Crystal record: Ba3SrAu2O (Cmme)

This crystal was modelled from Ba4Au2O (I4/mmm) by replacing 25% of the Ba by Sr in an ordered pattern, then rearranging the Sr and Ba atoms into a pattern of space group Cmme.

The geometry is from PBEsol (VASP, 520 eV cutoff) under symmetry constraints. Values from the machine-learned potential MACE-MPA-0 follow a separate relaxation.

Computing times, on virtual CPUs of a shared Intel Xeon server
Method | k-points | One run
PBEsol (VASP) | 4×5×5 | 3.4 min on 12 CPUs
r2SCAN (VASP) | 4×5×5 | 8.1 min on 8 CPUs
MACE-MPA-0 | n/a | under 1 s on 1 CPU
One run is the wall time to compute the 14-atom cell from scratch, at fixed geometry with those k-points, plus any analysis of its bands, orbitals and charges, which differs between methods.

The density of states is a broadened average over interpolated bands, and can be 20% or more from the value at the Fermi level itself.

The crystal is orthorhombic (Cmme). Its primitive cell in POSCAR format:
Ba3SrAu2O
1.0
-5.0825 5.0825 0
-5.0568 -5.0568 0
-2.5284 -2.5284 8.3437
O Sr Ba Au
2 2 6 4
Direct
0.9854 0 0
0.5146 0.5 0
0.75 0.25 0
0.75 0.75 0
0.25 0.75 0
0.25 0.25 0
0.9928 0.8245 0.351
0.5072 0.3245 0.351
0.5072 0.6755 0.649
0.9928 0.1755 0.649
0.9949 0.6296 0.7408
0.5051 0.1296 0.7408
0.5051 0.8704 0.2592
0.9949 0.3704 0.2592

At 0 K, MACE-MPA-0 finds no imaginary vibration in a supercell of 56 atoms.

Property | PBEsol | MACE-MPA-0
Formation energy (eV/atom) | −1.145 | −1.172
Volume per atom (Å³) | 30.63 | 33.23
Bulk modulus (GPa) | n/a | 32
Density of states within 0.4 eV of E_F (states/eV per atom) | 0.77 | n/a

It has no band gap in PBEsol, and the states at the Fermi level are mainly Au p and Ba d.